Relaxed structures: Ga4Se3S

In a sheet of Ga4Se3S, one Ga atom in 16 (site 4 of 4) was replaced by Ge, Cd or Pb. All runs used one cell of 32 atoms, in which the atoms and the in-plane lattice relaxed.

A sheet of Ga4Se3S, relaxed in PBEsol (GPAW):
32
Lattice="7.426 6.4283 0 -7.426 6.4283 0 0 0 17.8362" pbc="T T F"
Se -3.713 3.748 6.499
Se 0 3.748 6.499
Se 3.713 3.748 6.499
Se -5.569 6.961 6.488
Se -1.856 6.961 6.488
Se 1.856 6.961 6.488
Se 5.569 6.961 6.488
Se 0 10.176 6.499
Ga -1.856 2.672 7.698
Ga 1.856 2.672 7.698
Ga -3.713 5.895 7.696
Ga 0 5.895 7.696
Ga 3.713 5.895 7.696
Ga -1.856 9.1 7.698
Ga 1.856 9.1 7.698
Ga 0 12.323 7.696
Ga -1.856 2.65 10.14
Ga 1.856 2.65 10.14
Ga -3.713 5.913 10.139
Ga 0 5.913 10.139
Ga 3.713 5.913 10.139
Ga -1.856 9.078 10.14
Ga 1.856 9.078 10.14
Ga 0 12.341 10.139
S -5.569 6.96 11.184
S -1.856 6.96 11.184
S 1.856 6.96 11.184
S 5.569 6.96 11.184
Se -3.713 3.746 11.339
Se 0 3.746 11.339
Se 3.713 3.746 11.339
Se 0 10.174 11.339

Ge substituting for Ga (site 4 of 4) in a sheet of Ga4Se3S, 1 in 16, relaxed in PBEsol (GPAW):
32
Lattice="7.4562 6.4585 0 -7.4562 6.4585 0 0 0 17.8362" pbc="T T F"
Se 0 3.671 6.475
Se -3.732 3.751 6.504
Se 3.732 3.751 6.504
Se -5.581 6.992 6.474
Se -1.912 7.031 6.465
Se 1.912 7.031 6.465
Se 5.581 6.992 6.474
Se 0 10.218 6.506
Ge 0 5.911 7.608
Ga -1.886 2.654 7.703
Ga 1.886 2.654 7.703
Ga -3.744 5.91 7.699
Ga 3.744 5.91 7.699
Ga -1.858 9.157 7.714
Ga 1.858 9.157 7.714
Ga 0 12.392 7.679
Ga -1.871 2.653 10.145
Ga 1.871 2.653 10.145
Ga 0 12.414 10.135
Ga -3.737 5.95 10.15
Ga 3.737 5.95 10.15
Ga 0 5.974 10.203
Ga -1.867 9.129 10.155
Ga 1.867 9.129 10.155
S -5.595 6.998 11.188
S -1.901 7.021 11.204
S 1.901 7.021 11.204
S 5.595 6.998 11.188
Se 0 3.737 11.325
Se -3.724 3.767 11.336
Se 3.724 3.767 11.336
Se 0 10.229 11.331

Cd substituting for Ga (site 4 of 4) in a sheet of Ga4Se3S, 1 in 16, spin-polarized, relaxed in PBEsol (GPAW):
32
Lattice="7.4922 6.4909 0 -7.4922 6.4909 0 0 0 17.8362" pbc="T T F"
Se 0 3.624 6.494
Se -3.708 3.814 6.528
Se 3.708 3.814 6.528
Se -5.629 6.979 6.501
Se 5.629 6.979 6.501
Se -2.001 7.126 6.474
Se 2.001 7.126 6.474
Se 0 10.279 6.541
Cd 0 5.951 7.617
Ga -1.875 2.643 7.681
Ga 1.875 2.643 7.681
Ga -3.748 5.969 7.697
Ga 3.748 5.969 7.697
Ga -1.907 9.222 7.688
Ga 1.907 9.222 7.688
Ga 0 12.442 7.71
Ga -1.898 2.641 10.126
Ga 1.898 2.641 10.126
Ga -3.767 5.967 10.14
Ga 3.767 5.967 10.14
Ga -1.88 9.201 10.131
Ga 1.88 9.201 10.131
Ga 0 5.979 10.247
Ga 0 12.469 10.155
S -5.62 7.021 11.204
S 5.62 7.021 11.204
S -1.894 7.054 11.162
S 1.894 7.054 11.162
Se 0 3.742 11.298
Se -3.735 3.785 11.337
Se 3.735 3.785 11.337
Se 0 10.276 11.332

Pb substituting for Ga (site 4 of 4) in a sheet of Ga4Se3S, 1 in 16, relaxed in PBEsol (GPAW):
32
Lattice="7.4986 6.493 0 -7.4986 6.493 0 0 0 17.8362" pbc="T T F"
Se 0 3.531 6.336
Se -2.084 7.176 6.318
Se 2.084 7.176 6.318
Se -3.711 3.811 6.546
Se 3.711 3.811 6.546
Se -5.627 6.987 6.503
Se 5.627 6.987 6.503
Se 0 10.262 6.531
Pb 0 5.961 7.629
Ga -1.855 2.647 7.683
Ga 1.855 2.647 7.683
Ga -3.738 5.988 7.696
Ga 3.738 5.988 7.696
Ga -1.905 9.203 7.687
Ga 1.905 9.203 7.687
Ga 0 12.433 7.702
Ga -1.857 2.663 10.136
Ga 1.857 2.663 10.136
Ga -3.737 6 10.15
Ga 3.737 6 10.15
Ga -1.88 9.16 10.139
Ga 1.88 9.16 10.139
Ga 0 12.467 10.143
Ga 0 5.991 10.451
S -5.624 7.027 11.171
S 5.624 7.027 11.171
Se -3.737 3.789 11.29
Se 3.737 3.789 11.29
S -1.958 7.093 11.288
S 1.958 7.093 11.288
Se 0 10.265 11.31
Se 0 3.678 11.42
